Crystal record: Os2P2NI (Pc)

Os2P2NI was derived from Os2P2NCl (Pc; itself made from OsPS by substitution) by replacing Cl by I.

The geometry is from LDA (VASP, 520 eV cutoff) under symmetry constraints. Single-point runs followed with r2SCAN (VASP).

Computing times, on virtual CPUs of a shared server
Method | k-points | One run
LDA (VASP) | 6×6×6 | 2.8 min on 6 CPUs
r2SCAN (VASP) | 6×6×6 | 2.1 min on 8 CPUs
One run is the wall time to compute the 12-atom cell from scratch, at fixed geometry with those k-points, plus any analysis of its bands, orbitals and charges, which differs between methods.

Spin-orbit coupling is left out of the properties listed below, though the crystal holds I and Os. The formation energy's elemental references include the I2 molecule and orthorhombic P.

{"space_group": "Pc (No. 7)", "abc_angstrom": [5.769, 5.709, 5.995], "angles": [90, 109.93, 90], "sites": [["N", "2a", 0.6539, 0.129, 0.7517], ["P", "2a", 0.1003, 0.1126, 0.3811], ["P", "2a", 0.8634, 0.6399, 0.2718], ["I", "2a", 0.3826, 0.3533, 0.2176], ["Os", "2a", 0.2522, 0.2241, 0.7731], ["Os", "2a", 0.7476, 0.2376, 0.1047]]}

Property | Method and value
Band gap (eV) | r2SCAN gives 0.12
Formation energy (eV/atom) | LDA gives 0.205
Volume per atom (Å³) | LDA gives 15.47

Local-orbital PBE in the program CP2K has no result, as its relaxation didn't settle in 14 steps. The machine-learned potential SevenNet-0 has no result, as it relaxes the crystal to another structure.

In LDA it is unstable against its elements.